Computed properties of TaMo3O8 (R-3)

This crystal was built from TaRu3O8 (R-3; itself made from RuO2 by substitution) by replacing Ru by Mo.

How was it computed?
We optimised the atoms and lattice with plane-wave r2SCAN in our DFT code, keeping the symmetry. We then ran the hybrid HSE06 (our DFT code) on the result. For comparison we relaxed it with PBEsol (our DFT code).

Computing times, on virtual CPUs of a shared AMD EPYC server
Method | k-points | One run
r2SCAN (our DFT code) | 7×7×7 | 1.8 min on 1 CPU
r2SCAN (VASP) | 7×7×7 | not given
PBEsol (our DFT code) | 7×7×7 | 52 s on 1 CPU
MS0 (VASP) | 7×7×7 | not given
r2SCAN (our DFT code, second run) | 7×7×7 | 65 s on 1 CPU
HSE06 (our DFT code) | 7×7×7 | 72 s on 12 CPUs
PBEsol+DMFT (w2dynamics) | 8×8×8 | not given
One run is the wall time to compute the 12-atom cell from scratch, at fixed geometry with those k-points, plus any analysis of its bands, orbitals and charges, which differs between methods. DMFT's k-points and times are for primitive cells, which can have fewer atoms, and one run covers its bands and all the iterations of its loop.

A machine-learned potential finds that this structure, once disturbed, distorts and gains at least 8 meV per atom. r2SCAN tends to overstate a metal's moments. HSE06 tends to make a metal's bands too wide and its moments too large, so a GGA is often nearer to measurement. The density of states is a broadened average over interpolated bands, and can be 20% or more from the value at the Fermi level itself. Bulk TaMo3O8 was computed with parallel spins. At its relaxed geometry under PBEsol, the lower of two antiparallel starts ends within 15 meV per magnetic atom, so the true order is left open.

Where are the atoms?
{"space_group": "R-3 (No. 148, hexagonal axes)", "abc_angstrom": [7.05, 7.05, 8.854], "angles": [90, 90, 120], "sites": [["O", "6c", 0, 0, 0.1537], ["O", "18f", 0.2904, 0.4028, 0.0515], ["Mo", "9d", 0, 0.5, 0.5], ["Ta", "3b", 0, 0, 0.5]]}

What is known of its stability?
At 0 K, PBEsol finds it unstable, with imaginary vibration at the zone centre (down to 43i cm⁻¹).

What does the calculation predict?
Property | r2SCAN | HSE06 | PBEsol
Formation energy (eV/atom) | −2.164 | n/a | −1.930
Spin moment per atom (μB) | 0.58 | 0.58 | 0.55
Volume per atom (Å³) | 10.59 | n/a | 10.39
Density of states within 0.4 eV of E_F (states/eV per atom) | 0.25 | 0.17 | 0.42

It has no band gap in r2SCAN, and the states at the Fermi level are mainly Mo d and O p. It has none in HSE06 either. Dynamical mean-field theory (PBEsol+DMFT in w2dynamics; U = 3.7 eV and J = 0.53 eV on Mo d; a static U of 8 eV on O p) describes the paramagnet at 600 K. Such results depend on U and J, and some true Mott insulators stay metals. The paramagnet is a bad metal, in which d electrons of Mo scatter too strongly to form quasiparticles, so it has no mass enhancement. It has unscreened d moments of up to 2.0 μB.